Relaxed structures: InGaSTe2

Biaxial strain was applied to InGaSTe2 in the (001) plane. Positive strain is tensile. Indices refer to the conventional cell of the ordered crystal (Cc). The atoms and the rest of the lattice relaxed, so that the only stress is the imposed one.

InGaSTe2 (Cc), relaxed in PBEsol (our DFT code):
{"group": "Cc", "cell": {"a": 12.345, "b": 7.113, "c": 8.083, "beta": 121.15}, "sites": [["Ga", "4a", 0.0016, 0.0624, 0.0006], ["In", "4a", 0.1511, 0.3815, 0.5005], ["S", "4a", 0.1928, 0.0652, 0.6304], ["Te", "4a", 0.3623, 0.3849, 0.1165], ["Te", "4a", 0.4934, 0.0857, 0.5978]]}

InGaSTe2 (Cc), relaxed in r2SCAN+D3(BJ)-ATM (our DFT code):
{"group": "Cc", "cell": {"a": 12.463, "b": 7.178, "c": 8.113, "beta": 121.03}, "sites": [["Ga", "4a", 0.0011, 0.0625, 0.0002], ["In", "4a", 0.1513, 0.3796, 0.5], ["S", "4a", 0.1887, 0.0664, 0.6291], ["Te", "4a", 0.3624, 0.392, 0.1176], ["Te", "4a", 0.4977, 0.088, 0.5989]]}

InGaSTe2 (Cc), relaxed in LDA (CP2K):
{"group": "Cc", "cell": {"a": 12.195, "b": 7.058, "c": 8.015, "beta": 121.3}, "sites": [["Ga", "4a", 0.002, 0.0633, 0.9999], ["In", "4a", 0.1509, 0.3811, 0.5014], ["S", "4a", 0.1952, 0.0643, 0.6331], ["Te", "4a", 0.3619, 0.3825, 0.1142], ["Te", "4a", 0.4912, 0.0851, 0.5972]]}

InGaSTe2 (Cc), -0.5% biaxial strain in the (001) plane, relaxed in r2SCAN (our DFT code):
{"group": "Cc", "cell": {"a": 12.555, "b": 7.19, "c": 8.169, "beta": 120.77}, "sites": [["Ga", "4a", 0.0006, 0.0612, 0.0006], ["In", "4a", 0.1514, 0.3803, 0.4985], ["S", "4a", 0.1864, 0.0674, 0.6265], ["Te", "4a", 0.3629, 0.394, 0.1203], ["Te", "4a", 0.4999, 0.0885, 0.5999]]}

InGaSTe2 (Cc), -0.5% biaxial strain in the (001) plane, relaxed in PBEsol (our DFT code):
{"group": "Cc", "cell": {"a": 12.283, "b": 7.077, "c": 8.083, "beta": 121.0}, "sites": [["Ga", "4a", 0.0015, 0.0628, 0.0004], ["In", "4a", 0.151, 0.3815, 0.5003], ["S", "4a", 0.1938, 0.0637, 0.6297], ["Te", "4a", 0.3624, 0.3832, 0.1169], ["Te", "4a", 0.4925, 0.0846, 0.5985]]}

InGaSTe2 (Cc), -0.5% biaxial strain in the (001) plane, relaxed in LDA (CP2K):
{"group": "Cc", "cell": {"a": 12.134, "b": 7.023, "c": 8.016, "beta": 121.15}, "sites": [["Ga", "4a", 0.0019, 0.0636, 0.9996], ["In", "4a", 0.1508, 0.3811, 0.5011], ["S", "4a", 0.1961, 0.063, 0.6327], ["Te", "4a", 0.362, 0.3808, 0.1146], ["Te", "4a", 0.4904, 0.0842, 0.5978]]}

InGaSTe2 (Cc), -1% biaxial strain in the (001) plane, relaxed in r2SCAN (our DFT code):
{"group": "Cc", "cell": {"a": 12.491, "b": 7.154, "c": 8.168, "beta": 120.61}, "sites": [["Ga", "4a", 0.0005, 0.0617, 0.0005], ["In", "4a", 0.1514, 0.3803, 0.4983], ["S", "4a", 0.1874, 0.0659, 0.6257], ["Te", "4a", 0.363, 0.3922, 0.1208], ["Te", "4a", 0.499, 0.0874, 0.6006]]}

InGaSTe2 (Cc), -1% biaxial strain in the (001) plane, relaxed in PBEsol (our DFT code):
{"group": "Cc", "cell": {"a": 12.221, "b": 7.042, "c": 8.083, "beta": 120.85}, "sites": [["Ga", "4a", 0.0014, 0.0633, 0.0003], ["In", "4a", 0.1509, 0.3813, 0.5], ["S", "4a", 0.1947, 0.0621, 0.629], ["Te", "4a", 0.3625, 0.3816, 0.1174], ["Te", "4a", 0.4916, 0.0835, 0.5991]]}

InGaSTe2 (Cc), -1% biaxial strain in the (001) plane, relaxed in LDA (CP2K):
{"group": "Cc", "cell": {"a": 12.073, "b": 6.987, "c": 8.017, "beta": 120.99}, "sites": [["Ga", "4a", 0.0018, 0.0638, 0.9993], ["In", "4a", 0.1507, 0.381, 0.5006], ["S", "4a", 0.197, 0.0619, 0.6324], ["Te", "4a", 0.3621, 0.3792, 0.1151], ["Te", "4a", 0.4897, 0.0835, 0.5984]]}

InGaSTe2 (Cc), -1.5% biaxial strain in the (001) plane, relaxed in r2SCAN (our DFT code):
{"group": "Cc", "cell": {"a": 12.428, "b": 7.117, "c": 8.169, "beta": 120.45}, "sites": [["Ga", "4a", 0.0004, 0.0622, 0.0004], ["In", "4a", 0.1513, 0.3803, 0.498], ["S", "4a", 0.1883, 0.0645, 0.625], ["Te", "4a", 0.3631, 0.3906, 0.1213], ["Te", "4a", 0.4981, 0.0863, 0.6012]]}

InGaSTe2 (Cc), -1.5% biaxial strain in the (001) plane, relaxed in PBEsol (our DFT code):
{"group": "Cc", "cell": {"a": 12.159, "b": 7.006, "c": 8.084, "beta": 120.7}, "sites": [["Ga", "4a", 0.0014, 0.0636, 0.0001], ["In", "4a", 0.1508, 0.3814, 0.4995], ["S", "4a", 0.1957, 0.061, 0.6287], ["Te", "4a", 0.3626, 0.3799, 0.1179], ["Te", "4a", 0.4908, 0.0827, 0.5996]]}

InGaSTe2 (Cc), -1.5% biaxial strain in the (001) plane, relaxed in r2SCAN+D3(BJ)-ATM (our DFT code):
{"group": "Cc", "cell": {"a": 12.276, "b": 7.071, "c": 8.114, "beta": 120.57}, "sites": [["Ga", "4a", 0.0008, 0.0636, 0.9997], ["In", "4a", 0.1511, 0.3797, 0.4989], ["S", "4a", 0.1914, 0.0627, 0.6276], ["Te", "4a", 0.3627, 0.387, 0.1189], ["Te", "4a", 0.4952, 0.0851, 0.6007]]}

InGaSTe2 (Cc), -1.5% biaxial strain in the (001) plane, relaxed in LDA (CP2K):
{"group": "Cc", "cell": {"a": 12.012, "b": 6.952, "c": 8.018, "beta": 120.84}, "sites": [["Ga", "4a", 0.0017, 0.0639, 0.999], ["In", "4a", 0.1505, 0.3811, 0.4999], ["S", "4a", 0.1979, 0.0611, 0.6325], ["Te", "4a", 0.3622, 0.3777, 0.1157], ["Te", "4a", 0.4889, 0.0829, 0.5987]]}

InGaSTe2 (Cc), -1.5% biaxial strain in the (001) plane, other dimensions held, relaxed in r2SCAN (our DFT code):
{"group": "Cc", "cell": {"a": 12.429, "b": 7.117, "c": 8.136, "beta": 120.54}, "sites": [["Ga", "4a", 0.0005, 0.0627, 0], ["In", "4a", 0.1516, 0.3797, 0.4989], ["S", "4a", 0.1886, 0.0639, 0.6263], ["Te", "4a", 0.3627, 0.3904, 0.1197], ["Te", "4a", 0.4978, 0.0861, 0.6009]]}

InGaSTe2 (Cc), -1.5% biaxial strain in the (001) plane, other dimensions held, relaxed in PBEsol (our DFT code):
{"group": "Cc", "cell": {"a": 12.159, "b": 7.006, "c": 8.05, "beta": 120.77}, "sites": [["Ga", "4a", 0.0015, 0.064, 0.9996], ["In", "4a", 0.1511, 0.3809, 0.5005], ["S", "4a", 0.1959, 0.0605, 0.6301], ["Te", "4a", 0.3622, 0.3797, 0.1162], ["Te", "4a", 0.4905, 0.0825, 0.5994]]}

InGaSTe2 (Cc), -1.5% biaxial strain in the (001) plane, other dimensions held, relaxed in LDA (CP2K):
{"group": "Cc", "cell": {"a": 12.012, "b": 6.952, "c": 7.983, "beta": 120.91}, "sites": [["Ga", "4a", 0.0018, 0.0645, 0.9985], ["In", "4a", 0.1509, 0.3805, 0.5011], ["S", "4a", 0.1982, 0.0604, 0.6339], ["Te", "4a", 0.3617, 0.3775, 0.1138], ["Te", "4a", 0.4886, 0.0826, 0.5985]]}
